Relaxed structures: Pb3HfSn2O9

Hydrostatic pressure was applied to Pb3HfSn2O9. The atoms and the lattice relaxed at each pressure.

Pb3HfSn2O9 (P4/mmm), at 2.5 GPa, relaxed in PBE (VASP):
{"group": "P4/mmm", "cell": {"a": 4.122, "c": 12.289}, "sites": [["Hf", "1d", 0.5, 0.5, 0.5], ["O", "1c", 0.5, 0.5, 0], ["O", "2e", 0, 0.5, 0.5], ["O", "2h", 0.5, 0.5, 0.3323], ["O", "4i", 0, 0.5, 0.167], ["Pb", "1a", 0, 0, 0], ["Pb", "2g", 0, 0, 0.3317], ["Sn", "2h", 0.5, 0.5, 0.1665]]}

Pb3HfSn2O9 (P4/mmm), at 5 GPa, relaxed in PBE (VASP):
{"group": "P4/mmm", "cell": {"a": 4.102, "c": 12.23}, "sites": [["Hf", "1d", 0.5, 0.5, 0.5], ["O", "1c", 0.5, 0.5, 0], ["O", "2e", 0, 0.5, 0.5], ["O", "2h", 0.5, 0.5, 0.3323], ["O", "4i", 0, 0.5, 0.1669], ["Pb", "1a", 0, 0, 0], ["Pb", "2g", 0, 0, 0.3317], ["Sn", "2h", 0.5, 0.5, 0.1665]]}

Pb3HfSn2O9 (P4/mmm), at 10 GPa, relaxed in PBE (VASP):
{"group": "P4/mmm", "cell": {"a": 4.065, "c": 12.123}, "sites": [["Hf", "1d", 0.5, 0.5, 0.5], ["O", "1c", 0.5, 0.5, 0], ["O", "2e", 0, 0.5, 0.5], ["O", "2h", 0.5, 0.5, 0.3322], ["O", "4i", 0, 0.5, 0.1668], ["Pb", "1a", 0, 0, 0], ["Pb", "2g", 0, 0, 0.3318], ["Sn", "2h", 0.5, 0.5, 0.1663]]}
